Relaxed structures: Sn2S3Se

In Sn2S3Se, a fraction x of the Se atoms was replaced by Te. Every composition used one cell of 12 atoms with 2 of these sites, and the atoms and the lattice relaxed.

Sn2S3Se (Pmn21), relaxed in r2SCAN+D3(BJ) (our DFT code):
{"group": "Pmn2_1", "cell": {"a": 3.701, "b": 6.404, "c": 12.116}, "sites": [["S", "2a", 0, 0.084, 0.6193], ["S", "2a", 0, 0.7501, 0.3801], ["S", "2a", 0, 0.7509, 0.8795], ["Se", "2a", 0, 0.4177, 0.1323], ["Sn", "2a", 0, 0.0822, 0.0003], ["Sn", "2a", 0, 0.4148, 0.4995]]}

Sn2S3Se (Pmn21), relaxed in rVV10 (our DFT code):
{"group": "Pmn2_1", "cell": {"a": 3.787, "b": 6.55, "c": 11.902}, "sites": [["S", "2a", 0, 0.0839, 0.6237], ["S", "2a", 0, 0.75, 0.375], ["S", "2a", 0, 0.7516, 0.8747], ["Se", "2a", 0, 0.4181, 0.1377], ["Sn", "2a", 0, 0.0824, 0.0004], ["Sn", "2a", 0, 0.4144, 0.4995]]}

Sn2S3Se (Pmn21), relaxed in SCAN+rVV10 (VASP):
{"group": "Pmn2_1", "cell": {"a": 3.706, "b": 6.41, "c": 12.063}, "sites": [["S", "2a", 0, 0.0783, 0.6199], ["S", "2a", 0, 0.7448, 0.3791], ["S", "2a", 0, 0.7556, 0.8791], ["Se", "2a", 0, 0.4224, 0.1331], ["Sn", "2a", 0, 0.0884, 0.9998], ["Sn", "2a", 0, 0.409, 0.4999]]}

Sn2S3Se (Pmn21), relaxed in HSE06+D3(BJ) (our DFT code):
{"group": "Pmn2_1", "cell": {"a": 3.663, "b": 6.338, "c": 11.673}, "sites": [["S", "2a", 0, 0.0843, 0.6231], ["S", "2a", 0, 0.7506, 0.3763], ["S", "2a", 0, 0.7514, 0.8757], ["Se", "2a", 0, 0.4179, 0.1362], ["Sn", "2a", 0, 0.0822, 0.0006], ["Sn", "2a", 0, 0.4149, 0.4992]]}

Sn4S6TeSe (Pm), relaxed in r2SCAN+D3(BJ) (our DFT code):
{"group": "Pm", "cell": {"a": 6.453, "b": 3.743, "c": 12.366, "beta": 90.01}, "sites": [["S", "1a", 0.0847, 0, 0.6213], ["S", "1a", 0.7513, 0, 0.3885], ["S", "1a", 0.7518, 0, 0.8732], ["S", "1b", 0.2491, 0.5, 0.875], ["S", "1b", 0.2492, 0.5, 0.3881], ["S", "1b", 0.9122, 0.5, 0.1073], ["Se", "1b", 0.5828, 0.5, 0.634], ["Sn", "1a", 0.0798, 0, 0.993], ["Sn", "1a", 0.4155, 0, 0.5051], ["Sn", "1b", 0.5866, 0.5, 0.9896], ["Sn", "1b", 0.9185, 0.5, 0.5059], ["Te", "1a", 0.4186, 0, 0.1411]]}

Sn4S6TeSe (Pm), relaxed in rVV10 (our DFT code):
{"group": "Pm", "cell": {"a": 6.635, "b": 3.78, "c": 12.249, "beta": 90.33}, "sites": [["S", "1a", 0.0799, 0, 0.6263], ["S", "1a", 0.7436, 0, 0.3848], ["S", "1a", 0.7626, 0, 0.8662], ["S", "1b", 0.2395, 0.5, 0.3841], ["S", "1b", 0.2517, 0.5, 0.8706], ["S", "1b", 0.9175, 0.5, 0.1109], ["Se", "1b", 0.5767, 0.5, 0.6392], ["Sn", "1a", 0.0874, 0, 0.9942], ["Sn", "1a", 0.4077, 0, 0.5056], ["Sn", "1b", 0.5973, 0.5, 0.9845], ["Sn", "1b", 0.9115, 0.5, 0.507], ["Te", "1a", 0.4246, 0, 0.1487]]}

Sn4S6TeSe (Pm), relaxed in SCAN+rVV10 (VASP):
{"group": "Pm", "cell": {"a": 6.479, "b": 3.721, "c": 12.419, "beta": 90.19}, "sites": [["S", "1a", 0.0847, 0, 0.6208], ["S", "1a", 0.7495, 0, 0.388], ["S", "1a", 0.7525, 0, 0.8733], ["S", "1b", 0.2482, 0.5, 0.3876], ["S", "1b", 0.2486, 0.5, 0.8759], ["S", "1b", 0.9141, 0.5, 0.1075], ["Se", "1b", 0.583, 0.5, 0.6334], ["Sn", "1a", 0.08, 0, 0.9932], ["Sn", "1a", 0.4143, 0, 0.5049], ["Sn", "1b", 0.5888, 0.5, 0.9896], ["Sn", "1b", 0.9178, 0.5, 0.5051], ["Te", "1a", 0.4185, 0, 0.1426]]}

Sn4S6TeSe (Pm), relaxed in HSE06+D3(BJ) (our DFT code):
{"group": "Pm", "cell": {"a": 6.381, "b": 3.704, "c": 11.883, "beta": 90.03}, "sites": [["S", "1a", 0.0847, 0, 0.6246], ["S", "1a", 0.7516, 0, 0.3838], ["S", "1a", 0.7532, 0, 0.8698], ["S", "1b", 0.2476, 0.5, 0.3833], ["S", "1b", 0.2488, 0.5, 0.8718], ["S", "1b", 0.9123, 0.5, 0.1124], ["Se", "1b", 0.5818, 0.5, 0.6373], ["Sn", "1a", 0.0803, 0, 0.9943], ["Sn", "1a", 0.415, 0, 0.504], ["Sn", "1b", 0.5866, 0.5, 0.9897], ["Sn", "1b", 0.9179, 0.5, 0.5056], ["Te", "1a", 0.4202, 0, 0.1454]]}

Sn2S3Te (Pmn21), relaxed in r2SCAN+D3(BJ) (our DFT code):
{"group": "Pmn2_1", "cell": {"a": 3.791, "b": 6.498, "c": 12.606}, "sites": [["S", "2a", 0, 0.0854, 0.6095], ["S", "2a", 0, 0.7489, 0.3832], ["S", "2a", 0, 0.7543, 0.8818], ["Sn", "2a", 0, 0.0817, 0.9984], ["Sn", "2a", 0, 0.4114, 0.4958], ["Te", "2a", 0, 0.4208, 0.1423]]}

Sn2S3Te (Pmn21), relaxed in HSE06+D3(BJ) (our DFT code):
{"group": "Pmn2_1", "cell": {"a": 3.746, "b": 6.424, "c": 12.085}, "sites": [["S", "2a", 0, 0.0864, 0.6141], ["S", "2a", 0, 0.7505, 0.3791], ["S", "2a", 0, 0.7557, 0.8773], ["Sn", "2a", 0, 0.0815, 0.9992], ["Sn", "2a", 0, 0.4119, 0.4949], ["Te", "2a", 0, 0.4216, 0.1465]]}
